Relaxed structures: Ag2PdSn

Films of Ag2PdSn with (11-20) faces were cut to different thicknesses. Each has the bulk's composition, and bare surfaces. The in-plane lattice was held at the bulk's, and all atoms relaxed.

Ag2PdSn (P3m1), relaxed in PBEsol (VASP):
{"group": "P3m1", "cell": {"a": 3.061, "c": 8.846}, "sites": [["Ag", "1a", 0, 0, 0.2556], ["Ag", "1b", "1/3", "2/3", 0.5067], ["Pd", "1a", 0, 0, 0.7534], ["Sn", "1b", "1/3", "2/3", 0.9843]]}

The (11-20) surface of Ag2PdSn (P3m1), 4.6 Å film, relaxed in PBEsol (VASP):
12
Lattice="8.8468 0 0 0 5.3015 0 0 0 16.0602" pbc="T T F"
Sn 0.213 0.933 6.215
Ag 4.331 0.921 6.677
Ag 6.65 2.461 6.67
Pd 2.142 2.655 6.697
Pd 2.04 0.097 8.03
Sn 0.068 3.603 8.03
Ag 4.38 3.625 8.03
Ag 6.651 5.243 8.03
Ag 4.331 0.921 9.383
Ag 6.65 2.461 9.391
Pd 2.142 2.655 9.363
Sn 0.213 0.933 9.845

The (11-20) surface of Ag2PdSn (P3m1), 6.1 Å film, relaxed in PBEsol (VASP):
16
Lattice="8.8468 0 0 0 5.3015 0 0 0 17.5904" pbc="T T F"
Sn 0.23 1.015 6.194
Ag 4.336 0.813 6.684
Pd 2.284 2.577 6.844
Ag 6.536 2.495 6.918
Ag 6.699 5.223 7.839
Sn 0.091 3.559 7.883
Pd 2.005 0.056 7.983
Ag 4.36 3.702 8.178
Ag 4.36 1.052 9.412
Pd 2.005 2.706 9.607
Sn 0.091 0.908 9.708
Ag 6.699 2.572 9.751
Ag 6.536 5.146 10.673
Pd 2.284 5.227 10.746
Ag 4.336 3.463 10.906
Sn 0.23 3.666 11.396

The (11-20) surface of Ag2PdSn (P3m1), 7.7 Å film, relaxed in PBEsol (VASP):
20
Lattice="8.8468 0 0 0 5.3015 0 0 0 19.1205" pbc="T T F"
Sn 0.309 0.949 6.177
Ag 4.369 0.833 6.802
Ag 6.6 2.413 6.812
Pd 2.269 2.537 6.844
Sn 0.072 3.629 7.692
Pd 2.078 0.021 8.08
Ag 4.369 3.614 8.149
Ag 6.632 5.241 8.107
Sn 0.054 0.95 9.56
Ag 4.301 1.016 9.56
Ag 6.668 2.7 9.56
Pd 1.933 2.808 9.56
Pd 2.078 0.021 11.041
Ag 4.369 3.614 10.971
Ag 6.632 5.241 11.013
Sn 0.072 3.629 11.429
Ag 4.369 0.833 12.318
Ag 6.6 2.413 12.309
Pd 2.269 2.537 12.276
Sn 0.309 0.949 12.944

The (11-20) surface of Ag2PdSn (P3m1), 9.2 Å film, relaxed in PBEsol (VASP):
24
Lattice="8.8468 0 0 0 5.3015 0 0 0 20.6506" pbc="T T F"
Sn 0.41 0.948 6.037
Ag 4.414 0.763 6.827
Pd 2.386 2.519 6.797
Ag 6.623 2.373 6.996
Sn 0.154 3.601 7.537
Ag 6.692 5.11 8.034
Pd 2.073 0.029 8.087
Ag 4.367 3.629 8.249
Sn 0.014 0.988 9.461
Pd 1.94 2.811 9.523
Ag 4.204 1.035 9.595
Ag 6.535 2.703 9.779
Ag 6.535 0.052 10.871
Pd 1.94 0.16 11.127
Ag 4.204 3.685 11.055
Sn 0.014 3.639 11.19
Ag 4.367 0.978 12.402
Ag 6.692 2.459 12.617
Pd 2.073 2.68 12.564
Sn 0.154 0.95 13.114
Ag 6.623 5.024 13.655
Ag 4.414 3.413 13.824
Pd 2.386 5.17 13.853
Sn 0.41 3.598 14.613
